Relaxed structures: AgInGeSe4

In AgInGeSe4, every Ag atom was replaced by Li or Au. Each began in the structure of AgInGeSe4, and the atoms and the lattice relaxed within its symmetry.

AgInGeSe4 (I-4), relaxed in HSE06 (VASP):
{"group": "I-4", "cell": {"a": 5.856, "c": 11.009}, "sites": [["Ag", "2a", 0, 0, 0], ["Ge", "2b", 0, 0, 0.5], ["In", "2d", 0, 0.5, 0.75], ["Se", "8g", 0.2058, 0.2486, 0.3697]]}

AgInGeSe4 (I-4), relaxed in PBEsol (VASP):
{"group": "I-4", "cell": {"a": 5.697, "c": 10.969}, "sites": [["Ag", "2a", 0, 0, 0], ["Ge", "2b", 0, 0, 0.5], ["In", "2d", 0, 0.5, 0.75], ["Se", "8g", 0.1995, 0.2654, 0.3667]]}

AgInGeSe4 (I-4), relaxed in GAM (VASP):
{"group": "I-4", "cell": {"a": 6.08, "c": 11.247}, "sites": [["Ag", "2a", 0, 0, 0], ["Ge", "2b", 0, 0, 0.5], ["In", "2d", 0, 0.5, 0.75], ["Se", "8g", 0.2069, 0.2401, 0.3707]]}

AgInGeSe4 (I-4), relaxed in WC (SIESTA):
{"group": "I-4", "cell": {"a": 5.737, "c": 11.004}, "sites": [["Ag", "2a", 0, 0, 0], ["Ge", "2b", 0, 0, 0.5], ["In", "2d", 0, 0.5, 0.75], ["Se", "8g", 0.1971, 0.2689, 0.3645]]}

LiInGeSe4 (I-4), relaxed in PBEsol (VASP):
{"group": "I-4", "cell": {"a": 5.712, "c": 10.821}, "sites": [["Ge", "2b", 0, 0, 0.5], ["In", "2d", 0, 0.5, 0.75], ["Li", "2a", 0, 0, 0], ["Se", "8g", 0.2041, 0.2649, 0.3689]]}

LiInGeSe4 (I-4), relaxed in r2SCAN (VASP):
{"group": "I-4", "cell": {"a": 5.799, "c": 10.929}, "sites": [["Ge", "2b", 0, 0, 0.5], ["In", "2d", 0, 0.5, 0.75], ["Li", "2a", 0, 0, 0], ["Se", "8g", 0.2101, 0.2555, 0.3723]]}

LiInGeSe4 (I-4), relaxed in GAM (VASP):
{"group": "I-4", "cell": {"a": 5.974, "c": 11.216}, "sites": [["Ge", "2b", 0, 0, 0.5], ["In", "2d", 0, 0.5, 0.75], ["Li", "2a", 0, 0, 0], ["Se", "8g", 0.212, 0.2476, 0.374]]}

LiInGeSe4 (I-4), relaxed in WC (SIESTA):
{"group": "I-4", "cell": {"a": 5.73, "c": 10.904}, "sites": [["Ge", "2b", 0, 0, 0.5], ["In", "2d", 0, 0.5, 0.75], ["Li", "2a", 0, 0, 0], ["Se", "8g", 0.2021, 0.2694, 0.367]]}

AuInGeSe4 (I-4), relaxed in r2SCAN (VASP):
{"group": "I-4", "cell": {"a": 5.743, "c": 11.145}, "sites": [["Au", "2a", 0, 0, 0], ["Ge", "2b", 0, 0, 0.5], ["In", "2d", 0, 0.5, 0.75], ["Se", "8g", 0.2054, 0.2595, 0.3703]]}

AuInGeSe4 (I-4), relaxed in GAM (VASP):
{"group": "I-4", "cell": {"a": 5.968, "c": 11.449}, "sites": [["Au", "2a", 0, 0, 0], ["Ge", "2b", 0, 0, 0.5], ["In", "2d", 0, 0.5, 0.75], ["Se", "8g", 0.2084, 0.2479, 0.3724]]}

AuInGeSe4 (I-4), relaxed in WC (SIESTA):
{"group": "I-4", "cell": {"a": 5.7, "c": 11.055}, "sites": [["Au", "2a", 0, 0, 0], ["Ge", "2b", 0, 0, 0.5], ["In", "2d", 0, 0.5, 0.75], ["Se", "8g", 0.1972, 0.273, 0.3647]]}

AuInGeSe4 (I-4), held on the lattice of AgInGeSe4, relaxed in HSE06 (VASP):
{"group": "I-4", "cell": {"a": 5.855, "c": 11.01}, "sites": [["Au", "2a", 0, 0, 0], ["Ge", "2b", 0, 0, 0.5], ["In", "2d", 0, 0.5, 0.75], ["Se", "8g", 0.2096, 0.2518, 0.3714]]}

AuInGeSe4 (I-4), held on the lattice of AgInGeSe4, relaxed in PBEsol (VASP):
{"group": "I-4", "cell": {"a": 5.697, "c": 10.969}, "sites": [["Au", "2a", 0, 0, 0], ["Ge", "2b", 0, 0, 0.5], ["In", "2d", 0, 0.5, 0.75], ["Se", "8g", 0.2021, 0.2685, 0.3678]]}

AuInGeSe4 (I-4), held on the lattice of AgInGeSe4, relaxed in r2SCAN (VASP):
{"group": "I-4", "cell": {"a": 5.827, "c": 11.0}, "sites": [["Au", "2a", 0, 0, 0], ["Ge", "2b", 0, 0, 0.5], ["In", "2d", 0, 0.5, 0.75], ["Se", "8g", 0.2076, 0.2564, 0.3706]]}

AuInGeSe4 (I-4), held on the lattice of AgInGeSe4, relaxed in GAM (VASP):
{"group": "I-4", "cell": {"a": 6.081, "c": 11.245}, "sites": [["Au", "2a", 0, 0, 0], ["Ge", "2b", 0, 0, 0.5], ["In", "2d", 0, 0.5, 0.75], ["Se", "8g", 0.2106, 0.2435, 0.3724]]}

AuInGeSe4 (I-4), held on the lattice of AgInGeSe4, relaxed in WC (SIESTA):
{"group": "I-4", "cell": {"a": 5.737, "c": 11.004}, "sites": [["Au", "2a", 0, 0, 0], ["Ge", "2b", 0, 0, 0.5], ["In", "2d", 0, 0.5, 0.75], ["Se", "8g", 0.1984, 0.2716, 0.3649]]}
